Relaxed structures: CdCl2

A uniaxial stress strained CdCl2 along [11-20]. Positive strain is tensile. The atoms and the rest of the lattice relaxed, so that the only stress is the imposed one.

CdCl2 (R-3m), relaxed in PBE+D3(BJ) (VASP):
{"group": "R-3m", "cell": {"a": 3.858, "c": 17.465}, "sites": [["Cd", "3a", 0, 0, 0], ["Cl", "6c", 0, 0, 0.2506]]}

CdCl2 (R-3m), relaxed in PBE+D4 (CP2K):
{"group": "R-3m", "cell": {"a": 3.896, "c": 17.357}, "sites": [["Cd", "3a", 0, 0, 0], ["Cl", "6c", 0, 0, 0.2501]]}

CdCl2 (R-3m), +0.8% uniaxial strain along [11-20], relaxed in PBE+D3(BJ) (VASP):
{"group": "C2/m", "cell": {"a": 6.663, "b": 3.888, "c": 6.21, "beta": 110.77}, "sites": [["Cd", "2a", 0, 0, 0], ["Cl", "4i", 0.2483, 0.5, 0.2479]]}

CdCl2 (R-3m), +0.8% uniaxial strain along [11-20], relaxed in PBE+D4 (CP2K):
{"group": "C2/m", "cell": {"a": 6.731, "b": 3.928, "c": 6.184, "beta": 111.09}, "sites": [["Cd", "2a", 0, 0, 0], ["Cl", "4i", 0.2488, 0.5, 0.2494]]}

CdCl2 (R-3m), +1.6% uniaxial strain along [11-20], relaxed in PBE+D3(BJ) (VASP):
{"group": "C2/m", "cell": {"a": 6.645, "b": 3.919, "c": 6.187, "beta": 110.61}, "sites": [["Cd", "2a", 0, 0, 0], ["Cl", "4i", 0.2472, 0.5, 0.2477]]}

CdCl2 (R-3m), +1.6% uniaxial strain along [11-20], relaxed in PBE+D4 (CP2K):
{"group": "C2/m", "cell": {"a": 6.713, "b": 3.959, "c": 6.159, "beta": 110.91}, "sites": [["Cd", "2a", 0, 0, 0], ["Cl", "4i", 0.2477, 0.5, 0.2491]]}

CdCl2 (R-3m), +2.4% uniaxial strain along [11-20], relaxed in PBE+D3(BJ) (VASP):
{"group": "C2/m", "cell": {"a": 6.628, "b": 3.95, "c": 6.163, "beta": 110.43}, "sites": [["Cd", "2a", 0, 0, 0], ["Cl", "4i", 0.2461, 0.5, 0.2474]]}

CdCl2 (R-3m), +2.4% uniaxial strain along [11-20], relaxed in r2SCAN+D3(BJ) (GPAW):
{"group": "C2/m", "cell": {"a": 6.595, "b": 3.93, "c": 6.153, "beta": 110.38}, "sites": [["Cd", "2a", 0, 0, 0], ["Cl", "4i", 0.2454, 0.5, 0.2454]]}

CdCl2 (R-3m), +2.4% uniaxial strain along [11-20], relaxed in PBE+D4 (CP2K):
{"group": "C2/m", "cell": {"a": 6.695, "b": 3.99, "c": 6.134, "beta": 110.73}, "sites": [["Cd", "2a", 0, 0, 0], ["Cl", "4i", 0.2467, 0.5, 0.2489]]}

CdCl2 (R-3m), +2.4% uniaxial strain along [11-20], other dimensions held, relaxed in PBE+D3(BJ) (VASP):
{"group": "C2/m", "cell": {"a": 6.682, "b": 3.95, "c": 6.233, "beta": 110.94}, "sites": [["Cd", "2a", 0, 0, 0], ["Cl", "4i", 0.2475, 0.5, 0.2446]]}

CdCl2 (R-3m), +2.4% uniaxial strain along [11-20], other dimensions held, relaxed in PBE+D4 (CP2K):
{"group": "C2/m", "cell": {"a": 6.749, "b": 3.99, "c": 6.207, "beta": 111.25}, "sites": [["Cd", "2a", 0, 0, 0], ["Cl", "4i", 0.2481, 0.5, 0.246]]}
